Relaxed structures: CHN

Hydrostatic pressure was applied to CHN. The atoms and the lattice relaxed at each pressure.

CHN (I4mm), relaxed in rVV10 (Quantum ESPRESSO):
{"group": "I4mm", "cell": {"a": 4.18, "c": 4.261}, "sites": [["C", "2a", 0, 0, 0.0038], ["H", "2a", 0, 0, 0.7474], ["N", "2a", 0, 0, 0.2765]]}

CHN (I4mm), relaxed in r2SCAN+D3(BJ) (our DFT code):
{"group": "I4mm", "cell": {"a": 4.246, "c": 4.275}, "sites": [["C", "2a", 0, 0, 0.0041], ["H", "2a", 0, 0, 0.751], ["N", "2a", 0, 0, 0.2726]]}

CHN (I4mm), relaxed in LDA (VASP) (doubtful: it relaxed to a cell whose proportions differ from the given one's by over 8%):
{"group": "I4mm", "cell": {"a": 3.934, "c": 4.084}, "sites": [["C", "2a", 0, 0, 0.0058], ["H", "2a", 0, 0, 0.733], ["N", "2a", 0, 0, 0.2889]]}

CHN (I4mm), relaxed in vdW-DF-cx (SIESTA):
{"group": "I4mm", "cell": {"a": 4.383, "c": 4.223}, "sites": [["C", "2a", 0, 0, 0.0053], ["H", "2a", 0, 0, 0.7359], ["N", "2a", 0, 0, 0.2866]]}

CHN (I4mm), at 0.5 GPa, relaxed in HSE06+D3 (VASP):
{"group": "I4mm", "cell": {"a": 4.284, "c": 4.234}, "sites": [["C", "2a", 0, 0, 0.0041], ["H", "2a", 0, 0, 0.7482], ["N", "2a", 0, 0, 0.2754]]}

CHN (I4mm), at 0.5 GPa, relaxed in rVV10 (Quantum ESPRESSO):
{"group": "I4mm", "cell": {"a": 4.09, "c": 4.245}, "sites": [["C", "2a", 0, 0, 0.0038], ["H", "2a", 0, 0, 0.7464], ["N", "2a", 0, 0, 0.2775]]}

CHN (I4mm), at 0.5 GPa, relaxed in r2SCAN+D3(BJ) (our DFT code):
{"group": "I4mm", "cell": {"a": 4.133, "c": 4.255}, "sites": [["C", "2a", 0, 0, 0.004], ["H", "2a", 0, 0, 0.7498], ["N", "2a", 0, 0, 0.2739]]}

CHN (I4mm), at 0.5 GPa, relaxed in LDA (VASP):
{"group": "I4mm", "cell": {"a": 3.871, "c": 4.072}, "sites": [["C", "2a", 0, 0, 0.0058], ["H", "2a", 0, 0, 0.7322], ["N", "2a", 0, 0, 0.2897]]}

CHN (I4mm), at 0.5 GPa, relaxed in vdW-DF-cx (SIESTA):
{"group": "I4mm", "cell": {"a": 4.221, "c": 4.204}, "sites": [["C", "2a", 0, 0, 0.0053], ["H", "2a", 0, 0, 0.7346], ["N", "2a", 0, 0, 0.2879]]}

CHN (I4mm), at 1 GPa, relaxed in rVV10 (Quantum ESPRESSO):
{"group": "I4mm", "cell": {"a": 4.021, "c": 4.23}, "sites": [["C", "2a", 0, 0, 0.0038], ["H", "2a", 0, 0, 0.7456], ["N", "2a", 0, 0, 0.2784]]}

CHN (I4mm), at 1 GPa, relaxed in r2SCAN+D3(BJ) (our DFT code):
{"group": "I4mm", "cell": {"a": 4.052, "c": 4.237}, "sites": [["C", "2a", 0, 0, 0.004], ["H", "2a", 0, 0, 0.7487], ["N", "2a", 0, 0, 0.275]]}

CHN (I4mm), at 1 GPa, relaxed in LDA (VASP):
{"group": "I4mm", "cell": {"a": 3.818, "c": 4.061}, "sites": [["C", "2a", 0, 0, 0.0058], ["H", "2a", 0, 0, 0.7314], ["N", "2a", 0, 0, 0.2905]]}

CHN (I4mm), at 1 GPa, relaxed in vdW-DF-cx (SIESTA):
{"group": "I4mm", "cell": {"a": 4.103, "c": 4.185}, "sites": [["C", "2a", 0, 0, 0.0053], ["H", "2a", 0, 0, 0.7333], ["N", "2a", 0, 0, 0.2891]]}

CHN (I4mm), at 1.5 GPa, relaxed in HSE06+D3 (VASP):
{"group": "I4mm", "cell": {"a": 4.108, "c": 4.203}, "sites": [["C", "2a", 0, 0, 0.004], ["H", "2a", 0, 0, 0.7464], ["N", "2a", 0, 0, 0.2773]]}

CHN (I4mm), at 1.5 GPa, relaxed in rVV10 (Quantum ESPRESSO):
{"group": "I4mm", "cell": {"a": 3.966, "c": 4.217}, "sites": [["C", "2a", 0, 0, 0.0037], ["H", "2a", 0, 0, 0.7448], ["N", "2a", 0, 0, 0.2792]]}

CHN (I4mm), at 1.5 GPa, relaxed in r2SCAN+D3(BJ) (our DFT code):
{"group": "I4mm", "cell": {"a": 3.989, "c": 4.221}, "sites": [["C", "2a", 0, 0, 0.004], ["H", "2a", 0, 0, 0.7477], ["N", "2a", 0, 0, 0.276]]}

CHN (I4mm), at 1.5 GPa, relaxed in LDA (VASP):
{"group": "I4mm", "cell": {"a": 3.774, "c": 4.051}, "sites": [["C", "2a", 0, 0, 0.0058], ["H", "2a", 0, 0, 0.7307], ["N", "2a", 0, 0, 0.2912]]}

CHN (I4mm), at 1.5 GPa, relaxed in vdW-DF-cx (SIESTA):
{"group": "I4mm", "cell": {"a": 4.011, "c": 4.168}, "sites": [["C", "2a", 0, 0, 0.0053], ["H", "2a", 0, 0, 0.7321], ["N", "2a", 0, 0, 0.2903]]}

CHN (I4mm), at 2 GPa, relaxed in rVV10 (Quantum ESPRESSO):
{"group": "I4mm", "cell": {"a": 3.92, "c": 4.205}, "sites": [["C", "2a", 0, 0, 0.0037], ["H", "2a", 0, 0, 0.744], ["N", "2a", 0, 0, 0.28]]}

CHN (I4mm), at 2 GPa, relaxed in r2SCAN+D3(BJ) (our DFT code):
{"group": "I4mm", "cell": {"a": 3.937, "c": 4.206}, "sites": [["C", "2a", 0, 0, 0.004], ["H", "2a", 0, 0, 0.7468], ["N", "2a", 0, 0, 0.2769]]}

CHN (I4mm), at 2 GPa, relaxed in LDA (VASP):
{"group": "I4mm", "cell": {"a": 3.736, "c": 4.041}, "sites": [["C", "2a", 0, 0, 0.0058], ["H", "2a", 0, 0, 0.73], ["N", "2a", 0, 0, 0.2919]]}

CHN (I4mm), at 2 GPa, relaxed in vdW-DF-cx (SIESTA):
{"group": "I4mm", "cell": {"a": 3.941, "c": 4.151}, "sites": [["C", "2a", 0, 0, 0.0053], ["H", "2a", 0, 0, 0.7308], ["N", "2a", 0, 0, 0.2915]]}
